Computed properties of Nb3AsP2 (Cc)

Nb3AsP2 was built from Nb3AsP2 (C2; itself made from NbP by substitution) by rearranging the P and As atoms into a pattern of space group Cc.

Structure relaxed by r2SCAN in the program VASP. Relaxed separately: PBEsol (VASP), the machine-learned potential PET-OMat-S and LDA (GPAW).

Computing times, on virtual CPUs of a shared Intel Xeon server
Method | k-points | One run
r2SCAN (VASP) | 6×6×4 | not given
r2SCAN (GPAW) | 6×6×4 | 6.4 min on 8 CPUs
PBEsol (VASP) | 6×6×4 | not given
LDA (GPAW) | 6×6×4 | 2.6 min on 8 CPUs
LAK (VASP) | 6×6×4 | not given
HSE06 (VASP) | 3×3×2 | not given
PET-OMat-S | n/a | under 1 s on 1 CPU
One run is the wall time to compute the 12-atom cell from scratch, at fixed geometry with those k-points, plus any analysis of its bands, orbitals and charges, which differs between methods.

The formation energy's elemental references include orthorhombic P.

data_Nb3AsP2
_symmetry_space_group_name_H-M 'Cc'
_symmetry_Int_Tables_number 9
_cell_length_a 4.777
_cell_length_b 14.32
_cell_length_c 6.251
_cell_angle_alpha 90
_cell_angle_beta 112.42
_cell_angle_gamma 90
loop_
_atom_site_label
_atom_site_fract_x
_atom_site_fract_y
_atom_site_fract_z
P1 0.2884 0.1247 0.5008
P2 0.2875 0.2075 0.9989
As1 0.2939 0.5422 0.0023
Nb1 0.2036 0.6289 0.3379
Nb2 0.2043 0.2889 0.3322
Nb3 0.2132 0.043 0.8357

Property | r2SCAN | PBEsol | PET-OMat-S | LDA
Formation energy (eV/atom) | −0.994 | −0.978 | −0.868 | −1.003
Volume per atom (Å³) | 16.47 | 16.06 | 16.74 | 15.77
Bulk modulus (GPa) | n/a | n/a | 175 | n/a
Highest TO phonon at Γ (cm⁻¹) | n/a | 399 | 374 | n/a

It has no band gap in r2SCAN.

At 0 K, PBEsol finds no imaginary vibration at the zone centre.